Relaxed structures: HfSiO4

In HfSiO4, a fraction x of the Si atoms was replaced by Sn. Every composition used one cell of 12 atoms with 2 of these sites, and the atoms and the lattice relaxed.

HfSiO4 (P21/c), relaxed in PBEsol (GPAW):
{"group": "P2_1/c", "cell": {"a": 5.323, "b": 4.569, "c": 5.298, "beta": 110.63}, "sites": [["Hf", "2a", 0, 0, 0], ["O", "4e", 0.1816, 0.658, 0.8858], ["O", "4e", 0.3714, 0.2187, 0.1827], ["Si", "2d", 0.5, 0, 0.5]]}

Hf2SnSiO8 (P-1), relaxed in PBEsol (GPAW):
{"group": "P-1", "cell": {"a": 4.706, "b": 5.523, "c": 5.556, "alpha": 68.28, "beta": 89.76, "gamma": 89.35}, "sites": [["Hf", "1a", 0, 0, 0], ["Hf", "1e", 0.5, 0.5, 0], ["O", "2i", 0.1782, 0.6233, 0.1899], ["O", "2i", 0.1836, 0.1837, 0.6287], ["O", "2i", 0.2715, 0.6473, 0.6494], ["O", "2i", 0.3343, 0.1357, 0.1413], ["Si", "1g", 0, 0.5, 0.5], ["Sn", "1f", 0.5, 0, 0.5]]}
